Relaxed structures: BaFCl

Hydrostatic pressure was applied to BaFCl. The atoms and the lattice relaxed at each pressure.

BaFCl (F-43m), at 2 GPa, relaxed in LDA (VASP):
{"group": "F-43m", "cell": {"a": 6.652}, "sites": [["Ba", "4a", 0, 0, 0], ["Cl", "4c", 0.25, 0.25, 0.25], ["F", "4d", 0.25, 0.25, 0.75]]}

BaFCl (F-43m), at 4 GPa, relaxed in LDA (VASP):
{"group": "F-43m", "cell": {"a": 6.578}, "sites": [["Ba", "4a", 0, 0, 0], ["Cl", "4c", 0.25, 0.25, 0.25], ["F", "4d", 0.25, 0.25, 0.75]]}

BaFCl (F-43m), at 8 GPa, relaxed in LDA (VASP):
{"group": "F-43m", "cell": {"a": 6.458}, "sites": [["Ba", "4a", 0, 0, 0], ["Cl", "4c", 0.25, 0.25, 0.25], ["F", "4d", 0.25, 0.25, 0.75]]}
